Relaxed structures: CaGaSn

Hydrostatic pressure was applied to CaGaSn. The atoms and the lattice relaxed at each pressure.

CaGaSn (P63/mmc), relaxed in r2SCAN (VASP):
{"group": "P6_3/mmc", "cell": {"a": 4.471, "c": 17.751}, "sites": [["Ca", "2a", 0, 0, 0], ["Ca", "2b", 0, 0, 0.25], ["Ga", "4f", "1/3", "2/3", 0.1668], ["Sn", "4f", "1/3", "2/3", 0.6147]]}

CaGaSn (P63/mmc), at 1 GPa, relaxed in r2SCAN (VASP):
{"group": "P6_3/mmc", "cell": {"a": 4.45, "c": 17.546}, "sites": [["Ca", "2a", 0, 0, 0], ["Ca", "2b", 0, 0, 0.25], ["Ga", "4f", "1/3", "2/3", 0.1667], ["Sn", "4f", "1/3", "2/3", 0.6143]]}

CaGaSn (P63/mmc), at 1 GPa, relaxed in PBEsol (GPAW):
{"group": "P6_3/mmc", "cell": {"a": 4.444, "c": 17.053}, "sites": [["Ca", "2a", 0, 0, 0], ["Ca", "2b", 0, 0, 0.25], ["Ga", "4f", "1/3", "2/3", 0.1652], ["Sn", "4f", "1/3", "2/3", 0.6132]]}

CaGaSn (P63/mmc), at 2 GPa, relaxed in r2SCAN (VASP):
{"group": "P6_3/mmc", "cell": {"a": 4.432, "c": 17.341}, "sites": [["Ca", "2a", 0, 0, 0], ["Ca", "2b", 0, 0, 0.25], ["Ga", "4f", "1/3", "2/3", 0.1662], ["Sn", "4f", "1/3", "2/3", 0.6137]]}

CaGaSn (P63/mmc), at 2 GPa, relaxed in PBEsol (GPAW):
{"group": "P6_3/mmc", "cell": {"a": 4.426, "c": 16.851}, "sites": [["Ca", "2a", 0, 0, 0], ["Ca", "2b", 0, 0, 0.25], ["Ga", "4f", "1/3", "2/3", 0.1647], ["Sn", "4f", "1/3", "2/3", 0.6126]]}

CaGaSn (P63/mmc), at 3 GPa, relaxed in r2SCAN (VASP):
{"group": "P6_3/mmc", "cell": {"a": 4.414, "c": 17.166}, "sites": [["Ca", "2a", 0, 0, 0], ["Ca", "2b", 0, 0, 0.25], ["Ga", "4f", "1/3", "2/3", 0.1659], ["Sn", "4f", "1/3", "2/3", 0.6133]]}

CaGaSn (P63/mmc), at 3 GPa, relaxed in PBEsol (GPAW):
{"group": "P6_3/mmc", "cell": {"a": 4.409, "c": 16.662}, "sites": [["Ca", "2a", 0, 0, 0], ["Ca", "2b", 0, 0, 0.25], ["Ga", "4f", "1/3", "2/3", 0.1643], ["Sn", "4f", "1/3", "2/3", 0.6121]]}
